Relaxed structures: GdCu2

Superlattices of GdCu2 and ScCu2 were built with (100) interfaces. Each has n planes of Gd and then n of Sc, and n was varied. Each stands free: its atoms and lattice relaxed, so the two kinds of layer share one in-plane lattice. The two pure crystals are given unstrained, in the same structure.

GdCu2 (Imma), spin-polarized, relaxed in HSE06:
{"group": "Imma", "cell": {"a": 4.413, "b": 6.902, "c": 7.349}, "sites": [["Cu", "8h", 0, 0.0525, 0.334], ["Gd", "4e", 0, 0.25, 0.9572]]}

GdScCu4 (Pmma), 1 + 1 superlattice, spin-polarized, relaxed in r2SCAN:
{"group": "Pmma", "cell": {"a": 6.595, "b": 4.238, "c": 7.136}, "sites": [["Cu", "4i", 0.052, 0, 0.6737], ["Cu", "4j", 0.0606, 0.5, 0.8436], ["Gd", "2f", 0.25, 0.5, 0.4411], ["Sc", "2e", 0.25, 0, 0.0348]]}

GdScCu4 (Pmma), 1 + 1 superlattice, spin-polarized, relaxed in HSE06:
{"group": "Pmma", "cell": {"a": 6.664, "b": 4.32, "c": 7.187}, "sites": [["Cu", "4i", 0.051, 0, 0.6745], ["Cu", "4j", 0.0602, 0.5, 0.8432], ["Gd", "2f", 0.25, 0.5, 0.4408], ["Sc", "2e", 0.25, 0, 0.0343]]}

GdScCu4 (Pmna), 2 + 2 superlattice, spin-polarized, relaxed in r2SCAN:
{"group": "Pmna", "cell": {"a": 6.579, "b": 8.495, "c": 7.135}, "sites": [["Cu", "8i", 0.1915, 0.3694, 0.0887], ["Cu", "8i", 0.1985, 0.1205, 0.9173], ["Gd", "4h", 0, 0.3698, 0.6977], ["Sc", "4h", 0, 0.1187, 0.2916]]}

GdScCu4 (Pmna), 2 + 2 superlattice, spin-polarized, relaxed in HSE06:
{"group": "Pmna", "cell": {"a": 6.62, "b": 8.675, "c": 7.202}, "sites": [["Cu", "8i", 0.1931, 0.3693, 0.0881], ["Cu", "8i", 0.2003, 0.1203, 0.9183], ["Gd", "4h", 0, 0.3695, 0.6986], ["Sc", "4h", 0, 0.119, 0.2906]]}

ScCu2 (Imma), relaxed in PBEsol:
{"group": "Imma", "cell": {"a": 4.146, "b": 6.182, "c": 7.024}, "sites": [["Cu", "8h", 0, 0.0492, 0.3355], ["Sc", "4e", 0, 0.25, 0.9511]]}

ScCu2 (Imma), relaxed in r2SCAN:
{"group": "Imma", "cell": {"a": 4.182, "b": 6.258, "c": 7.027}, "sites": [["Cu", "8h", 0, 0.0505, 0.3353], ["Sc", "4e", 0, 0.25, 0.9506]]}

ScCu2 (Imma), relaxed in HSE06:
{"group": "Imma", "cell": {"a": 4.278, "b": 6.319, "c": 7.035}, "sites": [["Cu", "8h", 0, 0.0493, 0.3339], ["Sc", "4e", 0, 0.25, 0.9515]]}
